Relaxed structures: Ca2H2ClBr

In Ca2H2ClBr, one Cl atom in 4 was replaced by S or Se. All runs used one cell of 24 atoms, in which the atoms and the lattice relaxed.

Ca2H2ClBr (P4mm), relaxed in PBE+D3(BJ) (Quantum ESPRESSO):
{"group": "P4mm", "cell": {"a": 3.8, "c": 7.273}, "sites": [["Br", "1b", 0.5, 0.5, 0.3518], ["Ca", "1a", 0, 0, 0.1671], ["Ca", "1b", 0.5, 0.5, 0.8133], ["Cl", "1a", 0, 0, 0.6743], ["H", "2c", 0, 0.5, 0.9967]]}

S substituting for Cl in Ca2H2ClBr (P4mm), 1 in 4, spin-polarized, relaxed in PBE+D3(BJ) (Quantum ESPRESSO):
{"group": "I4mm", "cell": {"a": 7.648, "c": 14.306}, "sites": [["Br", "8c", 0.2473, 0.2473, 0.5737], ["Ca", "2a", 0, 0, 0.1634], ["Ca", "2a", 0, 0, 0.6706], ["Ca", "4b", 0, 0.5, 0.1656], ["Ca", "8c", 0.2497, 0.2497, 0.3463], ["Cl", "2a", 0, 0, 0.916], ["Cl", "4b", 0, 0.5, 0.4141], ["H", "8d", 0, 0.2493, 0.2503], ["H", "8d", 0, 0.2516, 0.7526], ["S", "2a", 0, 0, 0.3992]]}

Se substituting for Cl in Ca2H2ClBr (P4mm), 1 in 4, spin-polarized, relaxed in PBE+D3(BJ) (Quantum ESPRESSO):
{"group": "I4mm", "cell": {"a": 7.683, "c": 14.334}, "sites": [["Br", "8c", 0.2491, 0.2491, 0.5748], ["Ca", "2a", 0, 0, 0.1652], ["Ca", "2a", 0, 0, 0.6678], ["Ca", "4b", 0, 0.5, 0.1657], ["Ca", "8c", 0.2471, 0.2471, 0.8447], ["Cl", "2a", 0, 0, 0.9158], ["Cl", "4b", 0, 0.5, 0.4132], ["H", "8d", 0, 0.2497, 0.251], ["H", "8d", 0, 0.25, 0.7513], ["Se", "2a", 0, 0, 0.4065]]}
